Relaxed structures from a DFT study of Mo on Zr's site in Pb2ZrTiO6 (R3m)

They can include metastable forms and reference structures, such as a clean host or a free molecule. Learned potentials proposed many of the starting structures, and made any amorphous part.

A periodic cell (MoO78Pb26Ti13Zr12, charge -4), relaxed in r2SCAN:
130
Lattice="11.4679 -3.3105 4.7477 8.6009 1.6552 -9.4954 2.867 8.2762 9.4954" pbc="T T T"
O 9.948 2.428 -7.614
Ti 8.591 1.66 -6.254
O 7.155 0.849 -5.308
O 10.023 0.842 -5.308
O 12.867 0.84 -5.317
O 15.763 0.805 -5.3
O 8.598 3.333 -5.334
Pb 11.499 3.296 -4.76
Zr 11.459 0.015 -3.877
Zr 17.193 0.001 -3.89
Zr 8.606 4.971 -3.872
O 12.98 -0.871 -2.88
O 15.672 -0.867 -2.866
O 18.725 -0.854 -2.867
O 17.219 1.761 -2.89
O 12.815 4.096 -2.899
O 5.784 1.736 -2.824
O 11.442 1.742 -2.822
O 7.111 4.085 -2.838
O 10.09 4.08 -2.832
Pb 14.318 1.676 -2.431
Pb 11.474 6.63 -2.423
Pb 8.587 1.651 -2.271
Ti 14.331 -1.651 -1.506
Ti 5.729 3.322 -1.499
Ti 11.46 3.332 -1.49
Ti 17.201 3.303 -1.514
O 2.886 0.013 -0.576
O 14.328 0.007 -0.581
O 15.797 2.439 -0.583
O 4.222 2.51 -0.571
O 12.976 2.506 -0.575
O 18.643 2.478 -0.576
O 17.154 4.942 -0.566
O 11.516 5.054 -0.581
O 10.037 7.467 -0.581
O 12.892 7.509 -0.565
O 8.595 -0.159 -0.386
O 7.037 2.571 -0.4
O 10.159 2.582 -0.394
Pb 17.198 -0.015 -0.001
Pb 5.791 0.071 -0.026
Pb 11.363 0.075 -0.023
Pb 8.601 4.873 -0.027
Pb 14.316 4.979 -0.027
Mo 8.597 1.663 0.702
Zr 2.845 1.68 0.844
Zr 14.328 1.672 0.854
Zr 11.473 6.644 0.865
O 11.442 -1.547 1.84
O 15.843 0.766 1.849
O 4.38 0.797 1.85
O 7.112 0.798 1.92
O 10.072 0.809 1.93
O 12.813 0.789 1.864
O 2.833 3.426 1.861
O 8.597 3.384 1.918
O 14.373 3.42 1.872
O 20.07 3.406 1.872
O 18.717 5.735 1.86
O 7.247 5.761 1.857
O 9.952 5.756 1.852
O 12.984 5.753 1.863
O 15.665 5.777 1.878
O 11.437 8.394 1.888
Pb 14.275 -1.589 2.334
Pb 8.588 -1.464 2.264
Pb 5.876 3.241 2.267
Pb 11.339 3.253 2.283
Pb 17.192 3.326 2.326
Pb 8.601 8.215 2.341
Pb 14.388 8.333 2.342
Ti 11.385 0.043 3.168
Ti 5.794 0.054 3.163
Ti 8.604 4.895 3.163
Ti 14.31 4.978 3.241
Ti 20.069 4.991 3.249
O 12.866 -0.868 4.17
O 10.002 -0.848 4.187
O 5.731 1.684 4.186
O 11.476 1.672 4.198
O 17.155 1.737 4.163
O 4.302 4.13 4.17
O 10.06 4.138 4.181
O 12.904 4.143 4.175
O 7.149 4.152 4.192
O 15.77 4.201 4.178
O 18.623 4.159 4.16
O 14.29 6.637 4.186
O 20.067 6.609 4.192
O 8.626 6.651 4.178
Pb 11.457 -3.254 4.716
Pb 14.326 1.644 4.712
Pb 8.599 1.661 4.703
Pb 5.762 6.614 4.719
Pb 11.446 6.613 4.738
Pb 17.199 6.67 4.72
Zr 5.735 3.322 5.598
Zr 11.472 3.307 5.602
Zr 17.19 3.323 5.603
Zr 8.604 8.27 5.622
O 7.241 2.419 6.619
O 15.672 2.449 6.607
O 9.943 2.452 6.625
O 12.99 2.461 6.644
O 5.702 5.072 6.626
O 11.469 5.073 6.589
O 17.22 5.079 6.628
O 4.409 7.426 6.62
O 7.099 7.376 6.621
O 10.121 7.44 6.675
O 12.815 7.444 6.677
Pb 11.473 -0.001 7.068
Pb 8.615 4.961 7.07
Pb 14.319 4.952 7.069
Ti 14.358 1.647 7.988
Ti 5.735 6.642 7.989
Ti 11.468 6.62 8.006
O 12.913 0.817 8.927
O 14.388 3.295 8.93
O 9.998 5.704 8.91
O 12.926 5.701 8.917
O 7.159 5.779 8.912
O 15.764 5.783 8.908
O 18.635 5.817 8.95
Pb 11.475 3.346 9.472
Zr 8.598 4.968 10.357
Zr 14.336 4.968 10.356
O 8.593 6.724 11.348
O 12.827 4.07 11.361

A periodic cell (MoO78Pb26Ti13Zr12, charge -4), relaxed in r2SCAN:
130
Lattice="11.4679 -3.3105 4.7477 8.6009 1.6552 -9.4954 2.867 8.2762 9.4954" pbc="T T T"
O 9.979 2.443 -7.641
Ti 8.62 1.649 -6.276
O 8.612 3.328 -5.352
O 7.212 0.832 -5.313
O 12.913 0.817 -5.323
O 15.814 0.822 -5.317
O 10.068 0.857 -5.329
Pb 11.559 3.293 -4.788
Zr 11.499 0.009 -3.908
Zr 17.232 0.005 -3.899
Zr 8.643 4.97 -3.904
O 12.992 -0.907 -2.89
O 18.75 -0.873 -2.882
O 15.683 -0.831 -2.886
O 5.858 1.737 -2.864
O 11.489 1.74 -2.852
O 17.283 1.765 -2.908
O 10.098 4.043 -2.857
O 7.137 4.101 -2.872
O 12.823 4.12 -2.902
Pb 8.628 1.657 -2.362
Pb 14.35 1.669 -2.44
Pb 11.521 6.612 -2.438
Ti 14.367 -1.659 -1.529
Ti 5.787 3.286 -1.527
Ti 11.47 3.312 -1.515
Ti 17.234 3.314 -1.527
O 2.888 0 -0.582
O 14.343 0.004 -0.596
O 4.325 2.44 -0.573
O 15.838 2.421 -0.596
O 12.986 2.498 -0.584
O 18.69 2.505 -0.6
O 17.177 4.949 -0.581
O 11.482 5.03 -0.591
O 10.072 7.482 -0.597
O 12.931 7.469 -0.582
O 8.596 -0.065 -0.453
O 7.15 2.534 -0.46
O 10.146 2.52 -0.446
Pb 8.624 4.876 -0.058
Pb 17.223 -0.027 -0.029
Pb 5.822 0.076 -0.05
Pb 11.396 0.081 -0.044
Pb 14.345 4.978 -0.034
Mo 8.633 1.665 0.733
Zr 2.892 1.688 0.824
Zr 14.364 1.665 0.837
Zr 11.502 6.636 0.846
O 11.528 -1.542 1.842
O 4.387 0.747 1.848
O 20.127 3.414 1.845
O 7.271 5.735 1.841
O 12.99 5.71 1.849
O 18.739 5.725 1.845
O 9.96 5.789 1.841
O 15.865 0.739 1.853
O 7.131 0.824 1.922
O 10.092 0.803 1.943
O 12.843 0.804 1.855
O 2.909 3.422 1.857
O 8.656 3.369 1.938
O 14.424 3.411 1.853
O 15.677 5.79 1.852
O 11.488 8.39 1.867
Pb 14.29 -1.583 2.315
Pb 8.614 -1.521 2.288
Pb 5.89 3.263 2.282
Pb 11.42 3.272 2.294
Pb 17.229 3.28 2.314
Pb 8.625 8.176 2.31
Pb 14.441 8.367 2.317
Ti 11.417 0.049 3.137
Ti 5.831 0.058 3.138
Ti 8.644 4.882 3.132
Ti 14.358 4.98 3.224
Ti 20.099 4.983 3.235
O 18.677 4.127 4.143
O 10.056 -0.878 4.174
O 12.943 -0.821 4.165
O 5.714 1.69 4.171
O 11.51 1.681 4.193
O 17.229 1.704 4.155
O 7.179 4.138 4.181
O 12.957 4.116 4.161
O 4.342 4.166 4.167
O 10.123 4.184 4.177
O 15.819 4.189 4.152
O 14.31 6.62 4.176
O 20.067 6.619 4.166
O 8.622 6.659 4.159
Pb 11.5 -3.248 4.703
Pb 14.316 1.64 4.694
Pb 8.643 1.659 4.693
Pb 5.786 6.588 4.702
Pb 11.473 6.596 4.711
Pb 17.246 6.677 4.704
Zr 5.772 3.312 5.593
Zr 11.5 3.319 5.598
Zr 17.216 3.309 5.584
Zr 8.619 8.259 5.589
O 7.259 2.389 6.608
O 13.019 2.436 6.619
O 9.958 2.479 6.606
O 15.702 2.466 6.606
O 5.746 5.068 6.61
O 11.55 5.079 6.599
O 17.295 5.072 6.605
O 4.425 7.41 6.608
O 7.117 7.389 6.614
O 10.129 7.402 6.638
O 12.816 7.49 6.642
Pb 11.508 -0.015 7.048
Pb 8.655 4.993 7.058
Pb 14.343 4.975 7.063
Ti 14.386 1.656 7.971
Ti 5.765 6.641 7.971
Ti 11.497 6.662 7.979
O 12.956 0.802 8.906
O 14.37 3.311 8.916
O 10.036 5.736 8.905
O 7.2 5.797 8.899
O 12.983 5.805 8.917
O 15.819 5.756 8.894
O 18.686 5.85 8.931
Pb 11.505 3.345 9.464
Zr 8.632 4.97 10.344
Zr 14.366 4.979 10.34
O 12.841 4.112 11.346
O 8.639 6.714 11.351

A periodic cell (MoO36Pb12Ti6Zr5, charge -4), relaxed in r2SCAN:
60
Lattice="5.7339 -6.621 -4.7477 -2.867 8.2762 -4.7477 5.7339 6.621 4.7477" pbc="T T T"
O 4.324 2.317 -7.628
Ti 2.965 1.68 -6.358
O 3.038 3.307 -5.365
O 7.079 5.59 -5.364
O 4.25 5.831 -5.352
O 5.731 -1.626 -5.27
O 4.225 0.732 -5.306
O 1.337 5.478 -5.331
Pb 2.9 -1.653 -4.806
Pb 0.042 3.319 -4.838
Pb 5.771 3.333 -4.848
Zr 8.622 4.965 -3.968
Zr 5.71 0.009 -3.911
Zr 2.87 4.948 -3.936
O 7.352 9.188 -2.97
O 7.302 -0.78 -2.888
O 7.204 3.897 -2.942
O 4.477 4.269 -2.864
O 2.658 6.681 -2.928
O 8.502 6.704 -2.939
O 4.287 8.917 -2.904
O 4.285 -0.936 -2.756
O 1.596 -0.724 -2.842
O 5.525 1.744 -2.823
O 1.428 3.979 -2.846
O 1.538 9.118 -2.826
Pb 5.914 -3.42 -2.577
Pb 0.051 6.769 -2.554
Pb 8.603 1.746 -2.51
Pb 5.736 6.712 -2.455
Pb 2.908 1.567 -2.324
Ti 8.562 -1.69 -1.605
Ti 2.806 8.303 -1.612
Ti 2.876 -1.76 -1.525
Ti 0.011 3.339 -1.524
Ti 5.727 3.376 -1.536
O 9.874 2.603 -0.659
O 4.168 12.352 -0.685
O 8.794 -0.052 -0.619
O 7.111 2.305 -0.623
O 6.056 5.038 -0.61
O 4.254 7.265 -0.615
O 7.092 7.601 -0.644
O 2.948 9.855 -0.559
O 1.344 7.516 -0.544
O 1.238 2.503 -0.437
O 4.38 2.834 -0.417
O 2.912 -0.382 -0.311
Pb 0.111 0.046 -0.096
Pb 5.523 0.129 -0.132
Pb 2.871 4.92 -0.073
Mo 2.903 1.606 0.585
Zr 8.584 1.612 0.771
Zr 5.778 6.654 0.814
O 2.738 3.372 1.814
O 8.478 3.382 1.754
O 4.348 5.559 1.802
O 4.441 10.79 1.79
O 5.622 8.341 1.906
Pb 5.555 3.283 2.185

A periodic cell (MoO78Pb26Ti13Zr12, charge -4), relaxed in r2SCAN:
130
Lattice="11.4679 -3.3105 4.7477 8.6009 1.6552 -9.4954 2.867 8.2762 9.4954" pbc="T T T"
O 9.994 2.354 -7.622
Ti 8.59 1.659 -6.246
O 15.716 0.74 -5.296
O 9.993 0.791 -5.302
O 7.116 0.92 -5.305
O 12.827 0.94 -5.302
O 8.683 3.336 -5.34
Pb 11.501 3.276 -4.777
Zr 17.185 0.001 -3.891
Zr 8.605 4.961 -3.867
Zr 11.447 0.006 -3.848
O 15.73 -0.973 -2.857
O 13.03 -0.782 -2.859
O 18.769 -0.775 -2.865
O 17.131 1.758 -2.885
O 12.894 3.961 -2.923
O 5.656 1.738 -2.828
O 11.325 1.741 -2.792
O 7.141 4.019 -2.837
O 10.151 4.178 -2.827
Pb 14.302 1.711 -2.439
Pb 11.477 6.695 -2.445
Pb 8.633 1.608 -2.275
Ti 14.318 -1.643 -1.496
Ti 5.733 3.308 -1.503
Ti 17.192 3.298 -1.502
Ti 11.473 3.386 -1.493
O 2.999 0.015 -0.58
O 12.925 2.431 -0.571
O 18.594 2.406 -0.573
O 15.749 2.493 -0.581
O 4.178 2.606 -0.562
O 11.672 5.086 -0.607
O 9.991 7.383 -0.58
O 12.851 7.617 -0.568
O 14.431 -0.018 -0.549
O 17.209 4.925 -0.544
O 7.017 2.496 -0.418
O 10.155 2.751 -0.357
O 8.592 -0.245 -0.335
Pb 5.803 0.041 -0.036
Pb 17.171 0.001 -0.006
Pb 11.28 0.145 -0.05
Pb 8.615 4.884 -0.048
Pb 14.321 4.99 -0.027
Mo 8.629 1.647 0.667
Zr 2.855 1.681 0.847
Zr 14.307 1.675 0.864
Zr 17.195 6.611 0.873
Zr 11.483 6.668 0.86
O 11.315 -1.533 1.825
O 10.032 5.648 1.838
O 7.151 0.73 1.9
O 12.847 0.718 1.883
O 4.432 0.884 1.856
O 15.881 0.858 1.857
O 2.714 3.435 1.855
O 8.536 3.398 1.888
O 14.293 3.424 1.879
O 19.974 3.4 1.869
O 15.716 5.71 1.906
O 7.311 5.85 1.873
O 13.04 5.844 1.857
O 18.765 5.812 1.868
O 11.355 8.392 1.906
O 10.107 0.896 1.978
Pb 8.587 -1.457 2.248
Pb 5.97 3.165 2.211
Pb 11.281 3.292 2.248
Pb 14.271 -1.566 2.322
Pb 17.184 3.304 2.323
Pb 8.595 8.268 2.336
Pb 14.365 8.323 2.353
Ti 5.792 0.039 3.176
Ti 11.385 0.065 3.173
Ti 8.591 4.921 3.176
Ti 14.309 4.971 3.25
Ti 20.058 4.993 3.255
O 12.82 -0.975 4.159
O 9.964 -0.793 4.195
O 11.567 1.649 4.24
O 5.844 1.679 4.167
O 17.244 1.724 4.178
O 4.236 4.036 4.189
O 10.018 4.062 4.167
O 15.716 4.117 4.194
O 7.137 4.205 4.186
O 12.858 4.231 4.182
O 18.576 4.232 4.169
O 8.761 6.632 4.178
O 14.38 6.646 4.199
O 20.14 6.593 4.209
Pb 11.467 -3.207 4.696
Pb 8.603 1.661 4.713
Pb 14.348 1.651 4.705
Pb 11.408 6.607 4.726
Pb 17.191 6.638 4.729
Pb 5.704 6.663 4.712
Zr 5.732 3.334 5.585
Zr 11.476 3.295 5.597
Zr 17.201 3.305 5.615
Zr 8.598 8.274 5.626
O 9.975 2.399 6.638
O 15.715 2.369 6.615
O 7.273 2.488 6.62
O 5.594 5.067 6.622
O 11.356 5.079 6.566
O 17.12 5.074 6.614
O 7.136 7.285 6.607
O 4.442 7.517 6.615
O 13.04 2.578 6.659
O 12.832 7.407 6.717
O 10.143 7.51 6.693
Pb 11.458 -0.011 7.062
Pb 8.613 4.937 7.056
Pb 14.324 4.881 7.061
Ti 14.36 1.623 7.998
Ti 11.443 6.583 8.011
Ti 5.748 6.653 7.994
O 12.86 0.897 8.928
O 14.476 3.281 8.941
O 12.874 5.6 8.905
O 7.105 5.707 8.924
O 9.942 5.72 8.894
O 18.594 5.713 8.938
O 15.741 5.818 8.914
Pb 11.47 3.32 9.47
Zr 14.318 4.997 10.351
O 8.519 6.729 11.349
O 12.875 3.989 11.364

A periodic cell (MoO36Pb12Ti6Zr5, charge +2), relaxed in r2SCAN:
60
Lattice="5.7339 -6.621 -4.7477 -2.867 8.2762 -4.7477 5.7339 6.621 4.7477" pbc="T T T"
O 4.371 2.499 -7.755
Ti 2.804 1.613 -6.204
O 5.746 -1.663 -5.318
O 4.306 0.843 -5.337
O 2.888 3.307 -5.334
O 1.423 5.809 -5.298
O 4.301 5.799 -5.335
O 7.14 5.783 -5.318
Pb 2.893 -1.671 -4.773
Pb 5.736 3.306 -4.796
Pb 0.013 3.34 -4.748
Zr 5.746 0.008 -3.88
Zr 2.882 4.967 -3.887
Zr 8.599 4.97 -3.888
O 1.349 9.151 -2.994
O 7.267 -0.926 -2.886
O 1.359 4.09 -2.853
O 2.821 6.758 -2.889
O 8.592 6.756 -2.885
O 4.155 9.08 -2.862
O 7.3 9.08 -2.867
O 4.229 -0.87 -2.847
O 5.756 1.755 -2.85
O 4.385 4.103 -2.839
O 7.088 4.108 -2.822
Pb 5.787 6.509 -2.458
Pb 5.658 -3.266 -2.443
Pb 2.872 1.679 -2.444
Pb 8.561 1.797 -2.446
Pb 0.02 6.543 -2.447
Ti 2.869 -1.611 -1.475
Ti 8.598 -1.581 -1.475
Ti 0.004 3.279 -1.483
Ti 5.712 3.3 -1.474
Ti 2.948 8.238 -1.469
O 5.719 4.962 -0.556
O 1.435 7.448 -0.596
O 2.838 9.923 -0.569
O 8.598 -0.001 -0.533
O 2.873 0.074 -0.534
O 1.475 2.443 -0.523
O 4.244 2.451 -0.522
O 7.157 2.483 -0.539
O 10.035 2.491 -0.53
O 4.277 7.414 -0.526
O 7.167 7.427 -0.533
O 4.305 12.435 -0.54
Pb 5.77 -0.008 -0.093
Pb 2.853 5.011 -0.098
Mo 2.859 1.657 0.867
Zr 8.598 1.662 0.927
Zr 5.724 6.595 0.922
O 2.838 3.223 1.753
O 8.598 3.414 1.919
O 4.215 5.64 1.882
O 7.243 5.734 1.921
O 5.735 8.359 1.912
O 4.369 10.694 1.906
Pb 5.811 3.342 2.307
Pb 5.688 6.615 4.662

A periodic cell (MoO36Pb12Ti6Zr5, charge +2), relaxed in HSE06:
60
Lattice="5.7339 -6.621 -4.7477 -2.867 8.2762 -4.7477 5.7339 6.621 4.7477" pbc="T T T"
O 4.391 2.518 -7.795
Ti 2.781 1.606 -6.175
O 5.738 -1.676 -5.325
O 4.298 0.841 -5.349
O 2.879 3.293 -5.333
O 1.428 5.826 -5.317
O 4.313 5.798 -5.346
O 7.142 5.806 -5.327
Pb 5.725 3.304 -4.768
Pb 2.888 -1.663 -4.735
Pb 0.007 3.334 -4.711
Zr 5.749 0.012 -3.868
Zr 2.875 4.971 -3.878
Zr 8.592 4.976 -3.878
O 1.342 9.141 -3.032
O 7.251 -0.951 -2.894
O 4.222 -0.866 -2.866
O 5.735 1.757 -2.865
O 1.348 4.097 -2.869
O 4.384 4.118 -2.854
O 2.856 6.756 -2.896
O 8.617 6.754 -2.891
O 4.156 9.094 -2.87
O 7.303 9.071 -2.871
O 7.083 4.108 -2.84
Pb 5.679 -3.254 -2.419
Pb 2.885 1.673 -2.432
Pb 8.613 1.833 -2.416
Pb -0.011 6.538 -2.411
Pb 5.749 6.463 -2.428
Ti 2.875 -1.617 -1.462
Ti 8.601 -1.559 -1.452
Ti 0.022 3.277 -1.457
Ti 5.723 3.286 -1.456
Ti 2.951 8.231 -1.445
O 2.863 0.073 -0.559
O 4.252 2.44 -0.551
O 1.478 2.459 -0.551
O 5.709 4.945 -0.561
O 1.449 7.438 -0.602
O 2.837 9.911 -0.577
O 4.319 12.43 -0.551
O 8.581 -0.007 -0.525
O 7.15 2.488 -0.548
O 10.044 2.484 -0.545
O 4.279 7.425 -0.53
O 7.172 7.421 -0.527
Pb 5.803 -0.016 -0.06
Pb 2.847 5.007 -0.065
Pb 11.42 -0.023 -0.044
Mo 2.874 1.641 0.851
Zr 8.609 1.66 0.942
Zr 5.72 6.59 0.938
O 2.862 3.197 1.705
O 8.606 3.411 1.91
O 4.195 5.66 1.877
O 7.233 5.718 1.912
O 5.722 8.353 1.905
O 4.352 10.683 1.89
Pb 5.822 3.341 2.337

A periodic cell (MoO36Pb12Ti6Zr5, charge +1, net moment 1 μB), relaxed in HSE06:
60
Lattice="5.7339 -6.621 -4.7477 -2.867 8.2762 -4.7477 5.7339 6.621 4.7477" pbc="T T T"
O 4.21 2.557 -7.706
Ti 2.89 1.652 -6.205
O 5.765 -1.686 -5.317
O 4.295 0.854 -5.325
O 2.816 3.305 -5.283
O 1.369 5.824 -5.266
O 4.251 5.821 -5.33
O 7.072 5.765 -5.294
Pb 0.16 3.304 -4.766
Pb 5.872 3.328 -4.787
Zr 5.707 0.015 -3.871
Zr 2.942 4.963 -3.856
Zr 8.679 4.96 -3.898
O 1.266 9.136 -2.988
O 7.212 -0.922 -2.892
O 7.125 4.098 -2.882
O 1.355 4.155 -2.864
O 8.558 6.713 -2.88
O 2.788 6.775 -2.894
O 4.105 9.125 -2.894
O 4.197 -0.857 -2.839
O 5.802 1.746 -2.84
O 4.41 4.11 -2.817
O 7.209 9.032 -2.844
Pb 5.898 -3.321 -2.469
Pb 5.996 6.531 -2.468
Pb 2.713 1.57 -2.446
Pb 8.467 1.806 -2.435
Pb 0.167 6.533 -2.443
Ti 2.919 -1.646 -1.466
Ti 8.633 -1.604 -1.475
Ti -0.034 3.292 -1.484
Ti 5.653 3.293 -1.455
Ti 2.976 8.223 -1.462
O 1.467 2.47 -0.56
O 7.163 2.497 -0.576
O 5.798 4.968 -0.557
O 7.209 7.441 -0.555
O 1.439 7.456 -0.604
O 2.777 9.914 -0.602
O 4.272 12.42 -0.581
O 2.763 0.033 -0.533
O 8.49 -0.033 -0.529
O 4.284 2.522 -0.464
O 10.059 2.452 -0.542
O 4.299 7.487 -0.524
Pb 5.885 -0.058 -0.108
Pb 0.071 0.019 -0.012
Pb 2.782 4.883 -0.019
Pb 8.536 4.975 0.008
Mo 2.87 1.63 0.839
Zr 8.62 1.659 0.909
Zr 5.68 6.589 0.9
O 2.694 3.288 1.782
O 8.51 3.413 1.896
O 4.194 5.682 1.906
O 7.236 5.783 1.879
O 5.863 8.365 1.877
O 4.373 10.646 1.902
Pb 5.877 3.296 2.296

A periodic cell (MoO36Pb12Ti6Zr5, net moment 2 μB), relaxed in HSE06:
60
Lattice="5.7339 -6.621 -4.7477 -2.867 8.2762 -4.7477 5.7339 6.621 4.7477" pbc="T T T"
O 4.167 2.46 -7.611
Ti 2.934 1.684 -6.237
O 5.767 -1.701 -5.29
O 4.295 0.839 -5.297
O 2.801 3.299 -5.273
O 4.281 5.768 -5.326
O 7.089 5.765 -5.316
O 1.364 5.83 -5.249
Pb 0.173 3.287 -4.769
Pb 5.873 3.362 -4.794
Zr 5.703 0.012 -3.858
Zr 8.691 4.968 -3.896
Zr 2.933 4.965 -3.845
O 7.211 -0.963 -2.892
O 1.364 4.112 -2.864
O 7.122 4.106 -2.907
O 8.538 6.699 -2.867
O 2.807 6.751 -2.872
O 1.322 9.002 -2.938
O 4.118 9.137 -2.891
O 4.197 -0.858 -2.832
O 5.816 1.74 -2.839
O 4.402 4.088 -2.82
O 7.185 9.028 -2.845
Pb 5.956 -3.331 -2.472
Pb 2.662 1.544 -2.482
Pb 6.009 6.576 -2.467
Pb 0.164 6.739 -2.457
Pb 8.516 1.818 -2.426
Ti 2.92 -1.669 -1.484
Ti 8.617 -1.596 -1.466
Ti -0.013 3.331 -1.481
Ti 5.658 3.283 -1.477
Ti 2.937 8.247 -1.479
O 2.76 0.021 -0.554
O 10.053 2.447 -0.557
O 1.424 2.453 -0.556
O 7.204 2.519 -0.591
O 5.803 4.971 -0.571
O 1.446 7.429 -0.572
O 7.193 7.443 -0.567
O 2.759 9.927 -0.607
O 4.264 12.418 -0.595
O 8.521 -0.033 -0.537
O 4.379 2.484 -0.456
O 4.279 7.506 -0.535
Pb 5.743 0.045 -0.019
Pb 0.074 0.055 0.003
Pb 2.783 4.901 -0.005
Pb 8.516 4.982 -0.013
Mo 2.874 1.639 0.793
Zr 8.615 1.673 0.894
Zr 5.676 6.592 0.863
O 2.73 3.273 1.799
O 8.522 3.424 1.889
O 4.19 5.684 1.883
O 7.24 5.799 1.859
O 5.864 8.35 1.865
O 4.362 10.626 1.893
Pb 5.803 3.295 2.302

A periodic cell (MoO36Pb12Ti6Zr5, charge -1, net moment 3 μB), relaxed in HSE06:
60
Lattice="5.7339 -6.621 -4.7477 -2.867 8.2762 -4.7477 5.7339 6.621 4.7477" pbc="T T T"
O 4.168 2.449 -7.591
Ti 2.935 1.688 -6.245
O 5.736 -1.684 -5.285
O 4.286 0.851 -5.294
O 2.803 3.294 -5.281
O 1.382 5.788 -5.274
O 4.289 5.764 -5.302
O 7.118 5.776 -5.3
Pb 0.15 3.286 -4.771
Pb 5.869 3.362 -4.788
Zr 5.705 0.011 -3.871
Zr 8.688 4.97 -3.886
Zr 2.917 4.958 -3.848
O 4.2 -0.871 -2.852
O 7.204 -0.916 -2.875
O 5.791 1.75 -2.856
O 1.356 4.094 -2.869
O 7.114 4.115 -2.911
O 2.824 6.713 -2.857
O 8.543 6.708 -2.875
O 1.436 8.958 -2.866
O 7.196 9.027 -2.871
O 4.148 9.115 -2.879
O 4.393 4.073 -2.833
Pb 5.973 -3.304 -2.468
Pb 2.656 1.537 -2.457
Pb 5.966 6.594 -2.456
Pb 0.183 6.854 -2.491
Pb 8.535 1.747 -2.418
Ti 2.907 -1.684 -1.488
Ti 8.625 -1.646 -1.484
Ti 5.667 3.282 -1.497
Ti -0.009 3.356 -1.484
Ti 2.907 8.267 -1.489
O 2.822 -0.05 -0.555
O 8.562 -0.025 -0.564
O 10.041 2.446 -0.577
O 1.396 2.507 -0.553
O 7.195 2.499 -0.604
O 5.789 4.968 -0.58
O 1.435 7.444 -0.558
O 7.175 7.448 -0.581
O 2.78 9.932 -0.589
O 4.27 12.393 -0.604
O 4.378 2.492 -0.478
O 4.283 7.497 -0.547
Pb 5.669 0.047 0.019
Pb 0.031 0.062 0.015
Pb 2.788 4.872 0.033
Pb 8.542 4.968 0
Mo 2.854 1.65 0.76
Zr 5.683 6.598 0.848
Zr 8.6 1.659 0.871
O 2.772 3.394 1.893
O 8.528 3.415 1.852
O 4.208 5.711 1.89
O 7.251 5.801 1.853
O 5.856 8.345 1.861
O 4.365 10.629 1.88
Pb 5.724 3.256 2.31

A periodic cell (MoO36Pb12Ti6Zr5, charge -2, net moment 2 μB), relaxed in HSE06:
60
Lattice="5.7339 -6.621 -4.7477 -2.867 8.2762 -4.7477 5.7339 6.621 4.7477" pbc="T T T"
O 4.203 2.44 -7.587
Ti 2.907 1.673 -6.253
O 5.684 -1.69 -5.294
O 4.258 0.825 -5.292
O 2.853 3.301 -5.314
O 1.411 5.769 -5.313
O 4.305 5.763 -5.305
O 7.151 5.784 -5.307
Pb 5.791 3.315 -4.753
Pb 2.864 -1.633 -4.727
Pb -0.003 3.314 -4.741
Pb -2.804 8.298 -4.722
Zr 5.738 -0.003 -3.872
Zr 2.865 4.966 -3.877
Zr 8.62 4.973 -3.863
O 4.193 -0.886 -2.863
O 7.227 -0.905 -2.854
O 5.684 1.739 -2.868
O 1.359 4.052 -2.876
O 4.362 4.069 -2.864
O 7.094 4.057 -2.894
O 2.83 6.696 -2.878
O 8.602 6.724 -2.886
O 1.445 9.033 -2.903
O 4.264 9.035 -2.918
O 7.243 9.041 -2.888
Pb 5.897 -3.33 -2.439
Pb 2.879 1.682 -2.4
Pb 8.616 1.66 -2.412
Pb 5.726 6.712 -2.37
Pb 0.095 6.862 -2.421
Ti 2.878 -1.658 -1.491
Ti 8.613 -1.683 -1.501
Ti 0.006 3.344 -1.485
Ti 5.729 3.309 -1.491
Ti 2.867 8.312 -1.548
O 8.62 -0.018 -0.609
O 7.163 2.448 -0.609
O 1.378 2.51 -0.551
O 10.018 2.465 -0.613
O 5.781 4.923 -0.566
O 7.191 7.44 -0.579
O 2.842 9.988 -0.575
O 4.288 12.41 -0.588
O 2.853 -0.035 -0.55
O 4.324 2.493 -0.549
O 4.366 7.348 -0.545
O 1.35 7.387 -0.517
Pb 5.66 0.072 0.034
Pb 2.878 4.984 0.028
Mo 2.845 1.674 0.761
Zr 8.622 1.662 0.854
Zr 5.732 6.627 0.871
O 8.576 3.397 1.848
O 4.376 10.673 1.85
O 2.823 3.408 1.901
O 4.228 5.705 1.88
O 7.265 5.744 1.871
O 5.747 8.357 1.87
Pb 5.676 3.277 2.343

A periodic cell (MoO36Pb12Ti6Zr5, charge -3, net moment 1 μB), relaxed in HSE06:
60
Lattice="5.7339 -6.621 -4.7477 -2.867 8.2762 -4.7477 5.7339 6.621 4.7477" pbc="T T T"
O 4.249 2.351 -7.523
Ti 2.918 1.706 -6.286
O 5.836 -1.632 -5.352
O 4.237 0.735 -5.322
O 2.909 3.287 -5.315
O 1.372 5.674 -5.339
O 7.223 5.653 -5.306
O 4.243 5.779 -5.339
Pb 0.021 3.336 -4.76
Pb 5.74 3.401 -4.778
Pb 2.861 -1.656 -4.731
Zr 5.722 -0.002 -3.9
Zr 2.842 5.037 -3.898
Zr 8.629 4.963 -3.894
O 4.274 -0.948 -2.887
O 7.281 -0.737 -2.899
O 5.602 1.746 -2.91
O 1.432 3.962 -2.897
O 7.188 3.984 -2.913
O 4.366 4.151 -2.929
O 2.745 6.715 -2.857
O 8.542 6.706 -2.909
O 4.298 8.934 -2.87
O 7.311 9.114 -2.887
O 1.59 9.164 -2.873
Pb 5.823 -3.346 -2.441
Pb 8.593 1.619 -2.374
Pb 2.95 1.796 -2.422
Pb -0.04 6.746 -2.447
Pb 5.715 6.709 -2.384
Ti 8.573 -1.674 -1.561
Ti 5.75 3.357 -1.567
Ti 2.851 -1.669 -1.494
Ti 0.005 3.322 -1.499
Ti 2.838 8.286 -1.497
O 8.872 0.068 -0.552
O 10.019 2.613 -0.572
O 5.796 5.006 -0.58
O 4.249 7.382 -0.588
O 7.112 7.509 -0.603
O 1.362 7.564 -0.595
O 2.978 9.886 -0.567
O 4.304 12.411 -0.601
O 2.928 -0.099 -0.525
O 7.162 2.291 -0.546
O 1.349 2.44 -0.548
O 4.206 2.445 -0.538
Pb 11.366 -0.018 -0.035
Pb 5.634 0.227 -0.02
Pb 2.884 4.83 0.015
Mo 2.81 1.598 0.76
Zr 8.582 1.653 0.866
Zr 5.758 6.631 0.859
O 2.767 3.352 1.82
O 8.556 3.416 1.829
O 4.3 5.625 1.84
O 4.488 10.799 1.846
O 7.292 5.8 1.851
O 5.627 8.357 1.882
Pb 5.538 3.287 2.299
